Computed properties of InB3N4 (P-43m)

This crystal was built from GaN (F-43m) by replacing 25% of the Ga by In in an ordered pattern, then replacing Ga by B.

Quantum ESPRESSO relaxed the cell in PBE, with GBRV 1.5 ultrasoft PBE pseudopotentials, cutoffs of 50 Ry for the orbitals and 400 Ry for the density, and Gaussian smearing of 0.02 eV. That geometry also served for the hybrid PBE0 (PySCF). A copy was also relaxed with the machine-learned potential PET-OMat-S.

Computing times, on virtual CPUs of a shared server
Method | k-points | One run
PBE (Quantum ESPRESSO) | 5×5×5 | 32 s on 1 CPU
r2SCAN (GPAW) | 5×5×5 | not given
PBE0 (PySCF) | 3×3×3 | not given
PET-OMat-S | n/a | under 1 s on 1 CPU
One run is the wall time to compute the 8-atom cell from scratch, at fixed geometry with those k-points, plus any analysis of its bands, orbitals and charges, which differs between methods.

The crystal is cubic (P-43m). Its primitive cell in POSCAR format:
InB3N4
1.0
4.0237 0 0
0 4.0237 0
0 0 4.0237
N In B
4 1 3
Direct
0.2836 0.2836 0.2836
0.7164 0.7164 0.2836
0.7164 0.2836 0.7164
0.2836 0.7164 0.7164
0 0 0
0.5 0.5 0
0.5 0 0.5
0 0.5 0.5

At 0 K, PBE finds no imaginary vibration at the zone centre.

Property | PBE | PBE0 | PET-OMat-S
Band gap (eV) | 3.42 | 5.44 | n/a
Formation energy (eV/atom) | −0.163 | n/a | −0.218
Volume per atom (Å³) | 8.14 | n/a | 8.17
Mean static permittivity | 14.4 | n/a | n/a
Bulk modulus (GPa) | 260 | n/a | 254

In PBE the gap is direct; the valence edge is mainly N p. LDA in the program VASP disagrees on the formation energy, giving −0.541 eV/atom.